Ba4Pd (Fdd2)

Ba4Pd was built from Ba4Ni (Fdd2) by replacing Ni by Pd.

VASP relaxed the cell in r2SCAN, with PBE PAW potentials (Pd, Ba_sv_GW), a 520 eV cutoff, Gaussian smearing of 0.1 eV. A copy was also relaxed with PBEsol (VASP) and the machine-learned potential MACE-MPA-0.

Computing times, on virtual CPUs of a shared AMD EPYC server
Method | k-points | One run
r2SCAN (VASP) | 5×5×5 | not given
r2SCAN (GPAW) | 5×5×5 | 80 min on 8 CPUs
PBEsol (VASP) | 5×5×5 | not given
MACE-MPA-0 | n/a | under 1 s on 1 CPU
One run is the wall time to compute the 10-atom cell from scratch, at fixed geometry with those k-points, plus any analysis of its bands, orbitals and charges, which differs between methods.

The density of states is a broadened average over interpolated bands, and can be 20% or more from the value at the Fermi level itself.

data_Ba4Pd
_symmetry_space_group_name_H-M 'Fdd2'
_symmetry_Int_Tables_number 43
_cell_length_a 15.143
_cell_length_b 15.541
_cell_length_c 9.226
_cell_angle_alpha 90
_cell_angle_beta 90
_cell_angle_gamma 90
loop_
_atom_site_label
_atom_site_fract_x
_atom_site_fract_y
_atom_site_fract_z
Pd1 0 0 0.2359
Ba1 0.1353 0.3393 0.2491
Ba2 0.1138 0.0923 0.4842

Formation energy (eV/atom): r2SCAN gives −0.284, PBEsol gives −0.253, MACE-MPA-0 gives −0.267
Volume per atom (Å³): r2SCAN gives 54.28, PBEsol gives 49.82, MACE-MPA-0 gives 54.62
Bulk modulus (GPa): MACE-MPA-0 gives 12
Density of states at E_F (states/eV per atom): r2SCAN gives 0.82, PBEsol gives 0.87

It has no band gap in r2SCAN.

At 0 K, MACE-MPA-0 finds no imaginary vibration in a supercell of 20 atoms.